Relaxed structures: MoPt3

In MoPt3, every Pt atom was replaced by Co, Ir or Au. Each began in the structure of MoPt3, and the atoms and the lattice relaxed within its symmetry.

MoPt3 (I4/mmm), relaxed in r2SCAN (VASP):
{"group": "I4/mmm", "cell": {"a": 3.884, "c": 8.065}, "sites": [["Mo", "2a", 0, 0, 0], ["Pt", "2b", 0, 0, 0.5], ["Pt", "4d", 0, 0.5, 0.25]]}

MoCo3 (I4/mmm), spin-polarized, relaxed in r2SCAN (VASP):
{"group": "I4/mmm", "cell": {"a": 3.599, "c": 7.093}, "sites": [["Co", "2b", 0, 0, 0.5], ["Co", "4d", 0, 0.5, 0.25], ["Mo", "2a", 0, 0, 0]]}

MoIr3 (I4/mmm), relaxed in PBEsol (GPAW):
{"group": "I4/mmm", "cell": {"a": 3.856, "c": 7.672}, "sites": [["Ir", "2b", 0, 0, 0.5], ["Ir", "4d", 0, 0.5, 0.25], ["Mo", "2a", 0, 0, 0]]}

MoAu3 (I4/mmm), spin-polarized, relaxed in PBEsol (GPAW):
{"group": "I4/mmm", "cell": {"a": 4.201, "c": 7.576}, "sites": [["Au", "2b", 0, 0, 0.5], ["Au", "4d", 0, 0.5, 0.25], ["Mo", "2a", 0, 0, 0]]}

MoCo3 (I4/mmm), held on the lattice of MoPt3, spin-polarized, relaxed in r2SCAN (VASP) (doubtful):
{"group": "I4/mmm", "cell": {"a": 3.884, "c": 8.065}, "sites": [["Co", "2b", 0, 0, 0.5], ["Co", "4d", 0, 0.5, 0.25], ["Mo", "2a", 0, 0, 0]]}
